Relaxed structures: Hf2Sn

In Hf2Sn, one Sn atom in 8 was replaced by Ge or As. All runs used one cell of 24 atoms, in which the atoms and the lattice relaxed.

Hf2Sn (I4/mcm), relaxed in OFR2 (VASP):
{"group": "I4/mcm", "cell": {"a": 6.831, "c": 5.556}, "sites": [["Hf", "8h", 0.1493, 0.3507, 0.5], ["Sn", "4a", 0, 0, 0.25]]}

Ge substituting for Sn in Hf2Sn (I4/mcm), 1 in 8, relaxed in r2SCAN (VASP):
{"group": "I422", "cell": {"a": 9.672, "c": 11.108}, "sites": [["Ge", "2a", 0, 0, 0], ["Hf", "16k", 0.0972, 0.2451, 0.8819], ["Hf", "16k", 0.1026, 0.25, 0.3773], ["Sn", "2b", 0, 0, 0.5], ["Sn", "4c", 0, 0.5, 0], ["Sn", "4d", 0, 0.5, 0.25], ["Sn", "4e", 0, 0, 0.2475]]}

Ge substituting for Sn in Hf2Sn (I4/mcm), 1 in 8, relaxed in PBEsol (VASP):
{"group": "I422", "cell": {"a": 9.597, "c": 11.045}, "sites": [["Ge", "2a", 0, 0, 0], ["Hf", "16k", 0.0973, 0.2451, 0.8817], ["Hf", "16k", 0.1029, 0.2498, 0.3769], ["Sn", "2b", 0, 0, 0.5], ["Sn", "4c", 0, 0.5, 0], ["Sn", "4d", 0, 0.5, 0.25], ["Sn", "4e", 0, 0, 0.2475]]}

Ge substituting for Sn in Hf2Sn (I4/mcm), 1 in 8, relaxed in OFR2 (VASP):
{"group": "I422", "cell": {"a": 9.613, "c": 11.054}, "sites": [["Ge", "2a", 0, 0, 0], ["Hf", "16k", 0.0972, 0.2452, 0.882], ["Hf", "16k", 0.1026, 0.2499, 0.3774], ["Sn", "2b", 0, 0, 0.5], ["Sn", "4c", 0, 0.5, 0], ["Sn", "4d", 0, 0.5, 0.25], ["Sn", "4e", 0, 0, 0.2476]]}

As substituting for Sn in Hf2Sn (I4/mcm), 1 in 8, relaxed in r2SCAN (VASP):
{"group": "I422", "cell": {"a": 9.639, "c": 11.16}, "sites": [["As", "2a", 0, 0, 0], ["Hf", "16k", 0.0962, 0.2446, 0.8803], ["Hf", "16k", 0.1029, 0.2501, 0.3761], ["Sn", "2b", 0, 0, 0.5], ["Sn", "4c", 0, 0.5, 0], ["Sn", "4d", 0, 0.5, 0.25], ["Sn", "4e", 0, 0, 0.2504]]}

As substituting for Sn in Hf2Sn (I4/mcm), 1 in 8, relaxed in PBEsol (VASP):
{"group": "I422", "cell": {"a": 9.562, "c": 11.098}, "sites": [["As", "2a", 0, 0, 0], ["Hf", "16k", 0.0962, 0.2445, 0.8804], ["Hf", "16k", 0.1032, 0.25, 0.3758], ["Sn", "2b", 0, 0, 0.5], ["Sn", "4c", 0, 0.5, 0], ["Sn", "4d", 0, 0.5, 0.25], ["Sn", "4e", 0, 0, 0.2502]]}

As substituting for Sn in Hf2Sn (I4/mcm), 1 in 8, relaxed in OFR2 (VASP):
{"group": "I422", "cell": {"a": 9.58, "c": 11.106}, "sites": [["As", "2a", 0, 0, 0], ["Hf", "16k", 0.0961, 0.2446, 0.8804], ["Hf", "16k", 0.1029, 0.2501, 0.3762], ["Sn", "2b", 0, 0, 0.5], ["Sn", "4c", 0, 0.5, 0], ["Sn", "4d", 0, 0.5, 0.25], ["Sn", "4e", 0, 0, 0.2504]]}
